Orthorhombic Ta2Co2Ir3Rh from first principles

Ta2Co2Ir3Rh was derived from TaMnIr2 (P4/mmm) by replacing 25% of the Ir by Rh in an ordered pattern, then replacing Mn by Co.

How was it computed?
Our DFT code relaxed the cell in r2SCAN, with our DFT code's soft PAW datasets, plane waves to 500 eV, Gaussian smearing of 0.1 eV. A copy was also relaxed with the hybrid HSE06 (our DFT code) and PBEsol (our DFT code).

Computing times, on virtual CPUs of a shared AMD EPYC server
Method | k-points | One run
r2SCAN (our DFT code) | 9×9×9 | 1.7 min on 1 CPU
PBEsol (our DFT code) | 9×9×9 | 63 s on 1 CPU
HLE17 (VASP) | 9×9×9 | not given
r2SCAN (our DFT code, second run) | 9×9×9 | 56 s on 1 CPU
HSE12 (our DFT code) | 7×7×7 | 53 s on 6 CPUs
HSE06 (our DFT code) | 7×7×7 | 45 s on 6 CPUs
One run is the wall time to compute the 8-atom cell from scratch, at fixed geometry with those k-points, plus any analysis of its bands, orbitals and charges, which differs between methods.

The properties listed below are for a state with no moment on Co. HSE06 tends to make a metal's bands too wide and its moments too large, so a GGA is often nearer to measurement. The density of states is a broadened average over interpolated bands, and can be 20% or more from the value at the Fermi level itself.

Where are the atoms?
data_Ta2Co2Ir3Rh
_symmetry_space_group_name_H-M 'Fmmm'
_symmetry_Int_Tables_number 69
_cell_length_a 7.51
_cell_length_b 7.669
_cell_length_c 7.678
_cell_angle_alpha 90
_cell_angle_beta 90
_cell_angle_gamma 90
loop_
_atom_site_label
_atom_site_fract_x
_atom_site_fract_y
_atom_site_fract_z
Co1 0.25 0.25 0
Ta1 0.25 0 0.25
Rh1 0 0 0.5
Ir1 0 0 0
Ir2 0 0.25 0.25

What does the calculation predict?
Property | Method and value
Formation energy (eV/atom) | r2SCAN gives −0.504, HSE06 gives −0.490, PBEsol gives −0.532
Volume per atom (Å³) | r2SCAN gives 13.82, HSE06 gives 13.68, PBEsol gives 13.65
Bulk modulus (GPa) | PBEsol gives 315
Density of states at E_F (states/eV per atom) | r2SCAN gives 0.46, HSE06 gives 0.27, PBEsol gives 0.56
Shear modulus (GPa) | PBEsol gives 185
Debye temperature from elasticity (K) | PBEsol gives 449

It has no band gap in r2SCAN, and the states at the Fermi level are mainly Co d and Ir d. It has none in HSE12 or HSE06 either.

What is known of its stability?
At 0 K, r2SCAN finds no imaginary vibration at the zone centre.